Relaxed structures: IrAl5

One point defect at a time was put into IrAl5: Al interstitial; Kr interstitial; H interstitial. The perfect cell has 24 atoms. Its lattice was held, and the atoms relaxed.

IrAl5 (I4/mcm), relaxed in r2SCAN+SOC:
{"group": "I4/mcm", "cell": {"a": 6.418, "c": 9.661}, "sites": [["Al", "4c", 0, 0, 0], ["Al", "16l", 0.1531, 0.3469, 0.1449], ["Ir", "4a", 0, 0, 0.25]]}

A neutral Al interstitial in IrAl5 (I4/mcm), 24-atom cell, relaxed in r2SCAN:
{"group": "Amm2", "cell": {"a": 9.661, "b": 9.077, "c": 9.077}, "sites": [["Al", "2a", 0, 0, 0.3784], ["Al", "4c", 0.1467, 0, 0.8454], ["Al", "4c", 0.1531, 0, 0.1422], ["Al", "4c", 0.3602, 0, 0.3478], ["Al", "4c", 0.3637, 0, 0.6563], ["Al", "4d", 0, 0.236, 0.7435], ["Al", "4e", 0.5, 0.2452, 0.2464], ["Al", "8f", 0.1665, 0.157, 0.5068], ["Al", "8f", 0.3615, 0.1481, 0.9968], ["Ir", "8f", 0.2513, 0.2498, 0.751]]}

A neutral Al interstitial in IrAl5 (I4/mcm), 24-atom cell, relaxed in PBEsol:
{"group": "Amm2", "cell": {"a": 9.72, "b": 9.021, "c": 9.021}, "sites": [["Al", "2a", 0, 0, 0.3772], ["Al", "4c", 0.1466, 0, 0.8454], ["Al", "4c", 0.1534, 0, 0.1405], ["Al", "4c", 0.3602, 0, 0.3479], ["Al", "4c", 0.3638, 0, 0.6569], ["Al", "4d", 0, 0.2348, 0.7431], ["Al", "4e", 0.5, 0.2453, 0.2466], ["Al", "8f", 0.1649, 0.1591, 0.507], ["Al", "8f", 0.3628, 0.1483, 0.9971], ["Ir", "8f", 0.2514, 0.2499, 0.2515]]}

A neutral Al interstitial in IrAl5 (I4/mcm), 24-atom cell, relaxed in r2SCAN+SOC:
{"group": "Amm2", "cell": {"a": 9.661, "b": 9.077, "c": 9.077}, "sites": [["Al", "2a", 0, 0, 0.3787], ["Al", "4c", 0.1468, 0, 0.8455], ["Al", "4c", 0.1531, 0, 0.1424], ["Al", "4c", 0.3603, 0, 0.3477], ["Al", "4c", 0.3638, 0, 0.6563], ["Al", "4d", 0, 0.2361, 0.7435], ["Al", "4e", 0.5, 0.2452, 0.2463], ["Al", "8f", 0.1667, 0.1569, 0.5068], ["Al", "8f", 0.3616, 0.1481, 0.9967], ["Ir", "8f", 0.2513, 0.2497, 0.751]]}

A neutral Kr interstitial in IrAl5 (I4/mcm), 24-atom cell, relaxed in r2SCAN:
{"group": "Cmmm", "cell": {"a": 9.077, "b": 9.077, "c": 9.661}, "sites": [["Al", "4e", 0.25, 0.25, 0], ["Al", "4f", 0.25, 0.25, 0.5], ["Al", "8n", 0, 0.154, 0.1474], ["Al", "8n", 0, 0.3526, 0.357], ["Al", "8o", 0.1441, 0, 0.3701], ["Al", "8o", 0.2454, 0.5, 0.1387], ["Ir", "8m", 0.25, 0.25, 0.2501], ["Kr", "2b", 0, 0.5, 0]]}

A neutral Kr interstitial in IrAl5 (I4/mcm), 24-atom cell, relaxed in PBEsol:
{"group": "Cmmm", "cell": {"a": 9.021, "b": 9.021, "c": 9.72}, "sites": [["Al", "4e", 0.25, 0.25, 0], ["Al", "4f", 0.25, 0.25, 0.5], ["Al", "8n", 0, 0.1546, 0.1457], ["Al", "8n", 0, 0.3521, 0.3566], ["Al", "8o", 0.1443, 0, 0.3704], ["Al", "8o", 0.2434, 0.5, 0.1396], ["Ir", "8m", 0.25, 0.25, 0.2503], ["Kr", "2b", 0, 0.5, 0]]}

A neutral Kr interstitial in IrAl5 (I4/mcm), 24-atom cell, relaxed in r2SCAN+SOC:
{"group": "Cmmm", "cell": {"a": 9.077, "b": 9.077, "c": 9.661}, "sites": [["Al", "4e", 0.25, 0.25, 0], ["Al", "4f", 0.25, 0.25, 0.5], ["Al", "8n", 0, 0.154, 0.1474], ["Al", "8n", 0, 0.3527, 0.3569], ["Al", "8o", 0.1441, 0, 0.3701], ["Al", "8o", 0.2454, 0.5, 0.1387], ["Ir", "8m", 0.25, 0.25, 0.2501], ["Kr", "2b", 0, 0.5, 0]]}

A neutral H interstitial in IrAl5 (I4/mcm), 24-atom cell, relaxed in r2SCAN:
{"group": "Amm2", "cell": {"a": 9.661, "b": 9.077, "c": 9.077}, "sites": [["Al", "4c", 0.1465, 0, 0.8552], ["Al", "4c", 0.1635, 0, 0.1538], ["Al", "4c", 0.3565, 0, 0.6611], ["Al", "4c", 0.3574, 0, 0.3588], ["Al", "4d", 0, 0.2473, 0.7614], ["Al", "4e", 0.5, 0.2459, 0.2498], ["Al", "8f", 0.1448, 0.1542, 0.5072], ["Al", "8f", 0.3586, 0.1556, 0.0006], ["H", "2a", 0, 0, 0.2279], ["Ir", "8f", 0.2495, 0.2487, 0.2553]]}

A neutral H interstitial in IrAl5 (I4/mcm), 24-atom cell, relaxed in PBEsol:
{"group": "Amm2", "cell": {"a": 9.72, "b": 9.021, "c": 9.021}, "sites": [["Al", "4c", 0.1447, 0, 0.8535], ["Al", "4c", 0.1596, 0, 0.1525], ["Al", "4c", 0.3568, 0, 0.6607], ["Al", "4c", 0.357, 0, 0.357], ["Al", "4d", 0, 0.249, 0.7594], ["Al", "4e", 0.5, 0.2458, 0.2496], ["Al", "8f", 0.1446, 0.1544, 0.5065], ["Al", "8f", 0.3589, 0.1547, 0.0007], ["H", "2a", 0, 0, 0.2461], ["Ir", "8f", 0.2495, 0.2489, 0.2551]]}

A neutral H interstitial in IrAl5 (I4/mcm), 24-atom cell, relaxed in r2SCAN+SOC:
{"group": "Amm2", "cell": {"a": 9.661, "b": 9.077, "c": 9.077}, "sites": [["Al", "4c", 0.1465, 0, 0.8553], ["Al", "4c", 0.1637, 0, 0.1538], ["Al", "4c", 0.3564, 0, 0.6611], ["Al", "4c", 0.3573, 0, 0.3588], ["Al", "4d", 0, 0.2474, 0.7614], ["Al", "4e", 0.5, 0.2459, 0.2498], ["Al", "8f", 0.1449, 0.1543, 0.5072], ["Al", "8f", 0.3585, 0.1557, 0.0006], ["H", "2a", 0, 0, 0.2277], ["Ir", "8f", 0.2495, 0.2487, 0.2553]]}
